Fe2Ga2Se5 (P-3m1)

Fe2Ga2Se5 was modelled from Fe2Ga2S5 (P-3m1) by replacing S by Se.

r2SCAN+rVV10: meta-GGA DFT (our DFT code), gave the structure
rVV10: plane-wave DFT (our DFT code), relaxed for itself
PBEsol+SOC: plane-wave DFT (VASP), at the r2SCAN+rVV10 geometry

Computing times, on virtual CPUs of a shared AMD EPYC server
Method | k-points | One run
r2SCAN+rVV10 (our DFT code) | 10×10×2 | 73 s on 2 CPUs
r2SCAN+rVV10 (VASP) | 10×10×2 | not given
rVV10 (our DFT code) | 10×10×2 | 59 s on 1 CPU
PBEsol+SOC (VASP) | 10×10×2 | not given
r2SCAN+rVV10 (our DFT code, second run) | 10×10×2 | 75 s on 2 CPUs
HSE06 (VASP) | 6×6×1 | not given
PBEsol+DMFT (w2dynamics) | 10×10×2 | not given
One run is the wall time to compute the 9-atom cell from scratch, at fixed geometry with those k-points, plus any analysis of its bands, orbitals and charges, which differs between methods. DMFT's k-points and times are for primitive cells, which can have fewer atoms, and one run covers its bands and all the iterations of its loop.

r2SCAN+rVV10 tends to overstate a metal's moments. The density of states is a broadened average over interpolated bands, and can be 20% or more from the value at the Fermi level itself. Bulk Fe2Ga2Se5 was computed with parallel spins. At its relaxed geometry under rVV10, the lower of two antiparallel starts ends about 90 meV per magnetic atom lower, so the moment, gap and stability given are not the ground state's. That test may not hold for r2SCAN+rVV10, which finds much larger moments. A review of the runs doubts the band gap from r2SCAN+rVV10 (our DFT code) and r2SCAN+rVV10 (our DFT code, second run), as the run may have ended in a false, metastable or unconverged electronic or spin state.

The crystal is trigonal (P-3m1). Its primitive cell in POSCAR format:
Fe2Ga2Se5
1.0
3.7953 0 0
-1.8976 3.2868 0
0 0 15.835
Se Fe Ga
5 2 2
Direct
0 0 0
0.3333 0.6667 0.3965
0.6667 0.3333 0.6035
0.3333 0.6667 0.8211
0.6667 0.3333 0.1789
0.3333 0.6667 0.0949
0.6667 0.3333 0.9051
0.3333 0.6667 0.6741
0.6667 0.3333 0.3259

Property | r2SCAN+rVV10 | rVV10 | PBEsol+SOC
Formation energy (eV/atom) | −0.445 | −0.253 | n/a
Spin moment per atom (μB) | 0.89 | 0.71 | 0.81
Volume per atom (Å³) | 21.95 | 22.41 | n/a
Density of states at E_F (states/eV per atom) | 0.61 | 1.01 | 0.99

It has no band gap in r2SCAN+rVV10, and the states at the Fermi level are mainly Fe d. In VASP, r2SCAN+rVV10 gives a density of states at E_F of 0.73 states/eV per atom. The hybrid HSE06 in our DFT code has no result, as its electronic state failed the program's own checks. Dynamical mean-field theory (PBEsol+DMFT in w2dynamics; U = 7.2 eV and J = 0.82 eV on Fe d; a static U of 3 eV on Se p) describes the paramagnet at 600 K. Such results depend on U and J, and some true Mott insulators stay metals. The paramagnet is a bad metal, in which d electrons of Fe scatter too strongly to form quasiparticles, so it has no mass enhancement. It has unscreened d moments of up to 3.8 μB.

At 0 K, rVV10 finds it unstable in this magnetic order.